Computed properties of InB3N4 (Pm)

This crystal was built from AlB3N4 (Pm; itself made from BN by substitution) by replacing Al by In.

Method
We optimised the atoms and lattice with plane-wave rev-vdW-DF2 in VASP, keeping the symmetry.

Computing times, on virtual CPUs of a shared server
Method | k-points | One run
rev-vdW-DF2 (VASP) | 8×14×7 | 4.4 min on 2 CPUs
One run is the wall time to compute the 8-atom cell from scratch, at fixed geometry with those k-points, plus any analysis of its bands, orbitals and charges, which differs between methods.

Structure
{"space_group": "Pm (No. 6)", "abc_angstrom": [4.57, 2.657, 5.82], "angles": [90, 96.51, 90], "sites": [["B", "1a", 0.0324, 0, 0.0093], ["B", "1b", 0.9577, 0.5, 0.4345], ["B", "1b", 0.5415, 0.5, 0.0871], ["N", "1a", 0.6904, 0, 0.9816], ["N", "1a", 0.08, 0, 0.5042], ["N", "1b", 0.6481, 0.5, 0.3432], ["N", "1b", 0.1899, 0.5, 0.0248], ["In", "1a", 0.5248, 0, 0.61]]}

In has 4 N at 2.06 to 2.21 Å.

Properties
Method | Formation energy (eV/atom) | Volume per atom (Å³)
rev-vdW-DF2 | −0.587 | 8.78

It has no band gap in rev-vdW-DF2. The tight-binding model GFN1-xTB has no result, as it relaxes the crystal to another structure.